Relaxed structures: InAlO3

Biaxial strain was applied to InAlO3 in the (10-10) plane. Positive strain is tensile. The atoms and the rest of the lattice relaxed, so that the only stress is the imposed one.

InAlO3 (R32), -2% biaxial strain in the (10-10) plane, relaxed in PBEsol (Quantum ESPRESSO):
{"group": "C2", "cell": {"a": 9.138, "b": 5.08, "c": 5.37, "beta": 124.25}, "sites": [["Al", "4c", 0.1054, 0.9997, 0.3115], ["In", "4c", 0.1114, 0.503, 0.8272], ["O", "2a", 0, 0.7261, 0], ["O", "2b", 0, 0.8364, 0.5], ["O", "4c", 0.1342, 0.1346, 0], ["O", "4c", 0.1691, 0.3313, 0.5025]]}

InAlO3 (R32), -1% biaxial strain in the (10-10) plane, relaxed in PBEsol (Quantum ESPRESSO):
{"group": "C2", "cell": {"a": 9.057, "b": 5.132, "c": 5.399, "beta": 123.85}, "sites": [["Al", "4c", 0.1043, 0.9999, 0.3106], ["In", "4c", 0.1095, 0.5015, 0.8252], ["O", "2a", 0, 0.7277, 0], ["O", "2b", 0, 0.8363, 0.5], ["O", "4c", 0.1348, 0.135, 0.0001], ["O", "4c", 0.1687, 0.3315, 0.5012]]}

InAlO3 (R32), +1% biaxial strain in the (10-10) plane, relaxed in PBEsol (Quantum ESPRESSO):
{"group": "C2", "cell": {"a": 8.908, "b": 5.236, "c": 5.46, "beta": 123.09}, "sites": [["Al", "4c", 0.1021, 0.9999, 0.3088], ["In", "4c", 0.1061, 0.4987, 0.8216], ["O", "2a", 0, 0.7303, 0], ["O", "2b", 0, 0.8369, 0.5], ["O", "4c", 0.136, 0.1358, 0.9998], ["O", "4c", 0.168, 0.332, 0.4991]]}

InAlO3 (R32), +2% biaxial strain in the (10-10) plane, relaxed in PBEsol (Quantum ESPRESSO):
{"group": "C2", "cell": {"a": 8.839, "b": 5.288, "c": 5.493, "beta": 122.74}, "sites": [["Al", "4c", 0.1009, 0.9997, 0.3078], ["In", "4c", 0.1046, 0.4974, 0.8201], ["O", "2a", 0, 0.7312, 0], ["O", "2b", 0, 0.8376, 0.5], ["O", "4c", 0.1365, 0.1361, 0.9996], ["O", "4c", 0.1677, 0.3325, 0.4986]]}

InAlO3 (R32), +2% biaxial strain in the (10-10) plane, other dimensions held, relaxed in PBEsol (Quantum ESPRESSO):
{"group": "C2", "cell": {"a": 8.979, "b": 5.288, "c": 5.505, "beta": 122.93}, "sites": [["Al", "4c", 0.1017, 0.9998, 0.3082], ["In", "4c", 0.1061, 0.4984, 0.8213], ["O", "2a", 0, 0.73, 0], ["O", "2b", 0, 0.8369, 0.5], ["O", "4c", 0.136, 0.1356, 0.9998], ["O", "4c", 0.1676, 0.3328, 0.4991]]}
